Computed properties of CuZn2WAs4 (I-42m)

This crystal was derived from MgZn2WN4 (I-42m) by replacing N by As, then replacing Mg by Cu.

The geometry is from r2SCAN (our DFT code, 500 eV cutoff) under symmetry constraints. Values from the hybrid HSE06 (our DFT code) and PBEsol (our DFT code) follow a separate relaxation.

Computing times, on virtual CPUs of a shared AMD EPYC server
Method | k-points | One run
r2SCAN (our DFT code) | 8×8×8 | 2.1 min on 1 CPU
PBEsol (our DFT code) | 8×8×8 | 82 s on 1 CPU
r2SCAN+SOC (our DFT code) | 8×8×8 | 2.5 min on 2 CPUs
HSE06 (our DFT code) | 7×7×7 | 76 s on 8 CPUs
HISS (our DFT code) | 7×7×7 | 84 s on 8 CPUs
One run is the wall time to compute the 8-atom cell from scratch, at fixed geometry with those k-points, plus any analysis of its bands, orbitals and charges, which differs between methods.

HSE06 tends to make a metal's bands too wide and its moments too large, so a GGA is often nearer to measurement. The density of states is a broadened average over interpolated bands, and can be 20% or more from the value at the Fermi level itself.

The crystal is tetragonal (I-42m). Its primitive cell in extended XYZ format, in Å:
8
Lattice="-2.8332 2.8332 5.5224 2.8332 -2.8332 5.5224 2.8332 2.8332 -5.5224" pbc="T T T"
As 1.41 -1.41 4.211
As 1.423 1.423 1.311
As -1.41 1.41 4.211
As 1.41 1.41 6.834
Cu 0 0 0
Zn 2.833 0 2.761
Zn 0 2.833 2.761
W 0 0 5.522

At 0 K, r2SCAN finds no imaginary vibration at the zone centre. In r2SCAN it is unstable against its elements.

Property | Method and value
Formation energy (eV/atom) | r2SCAN gives 0.124, HSE06 gives 0.180, PBEsol gives 0.259
Volume per atom (Å³) | r2SCAN gives 22.16, HSE06 gives 22.62, PBEsol gives 21.75
Bulk modulus (GPa) | PBEsol gives 72
Density of states at E_F (states/eV per atom) | r2SCAN gives 0.50, HSE06 gives 0.43, PBEsol gives 0.51
Shear modulus (GPa) | PBEsol gives 4
Highest phonon at Γ (cm⁻¹) | r2SCAN gives 267, HSE06 gives 268, PBEsol gives 267

It has no band gap in r2SCAN, and the states at the Fermi level are mainly As p. It has none in HSE06 or HISS either. VdW-DF2 in the program VASP disagrees on the volume per atom, giving 25.26 Å³.